Crystal record: HfPt5Pb2 (I4/mmm)

This crystal was built from Pd3Sn (Pm-3m) by replacing Sn by Pb, then replacing Pd by Hf, then replacing 83.3% of the Hf by Pt in an ordered pattern.

The geometry is from r2SCAN (our DFT code, 500 eV cutoff) under symmetry constraints. Values from the hybrid HSE06 (our DFT code), PBEsol (our DFT code) and the machine-learned potential PET-OMat-S follow a separate relaxation.

Computing times, on virtual CPUs of a shared AMD EPYC server
Method | k-points | One run
r2SCAN (our DFT code) | 8×8×8 | 78 s on 1 CPU
PBEsol (our DFT code) | 8×8×8 | 68 s on 1 CPU
rSCAN (VASP) | 8×8×8 | not given
HSE06 (our DFT code) | 7×7×7 | 2.4 min on 8 CPUs
PET-OMat-S | n/a | under 1 s on 1 CPU
One run is the wall time to compute the 8-atom cell from scratch, at fixed geometry with those k-points, plus any analysis of its bands, orbitals and charges, which differs between methods.

The cell's proportions changed by 71% as it relaxed. A machine-learned potential finds that this structure, once disturbed, distorts and gains at least 88 meV per atom. HSE06 tends to make a metal's bands too wide and its moments too large, so a GGA is often nearer to measurement. The density of states is a broadened average over interpolated bands, and can be 20% or more from the value at the Fermi level itself.

Property | r2SCAN | HSE06 | PBEsol | PET-OMat-S
Formation energy (eV/atom) | −0.303 | −0.394 | −0.260 | −0.284
Volume per atom (Å³) | 18.33 | 18.15 | 17.96 | 18.64
Bulk modulus (GPa) | 164 | 165 | 172 | 147
Density of states within 0.4 eV of E_F (states/eV per atom) | 0.45 | 0.39 | 0.47 | n/a
Shear modulus (GPa) | 34 | 34 | 37 | 35
Debye temperature from elasticity (K) | 178 | 177 | 184 | 178

It has no band gap in r2SCAN. It has none in HSE06 either.

At 0 K, PBEsol finds a vibration that is very soft or unstable.

data_HfPt5Pb2
_symmetry_space_group_name_H-M 'I4/mmm'
_symmetry_Int_Tables_number 139
_cell_length_a 7.099
_cell_length_b 7.099
_cell_length_c 5.819
_cell_angle_alpha 90
_cell_angle_beta 90
_cell_angle_gamma 90
loop_
_atom_site_label
_atom_site_fract_x
_atom_site_fract_y
_atom_site_fract_z
Pt1 0.25 0.25 0.25
Pt2 0 0 0
Hf1 0 0 0.5
Pb1 0 0.5 0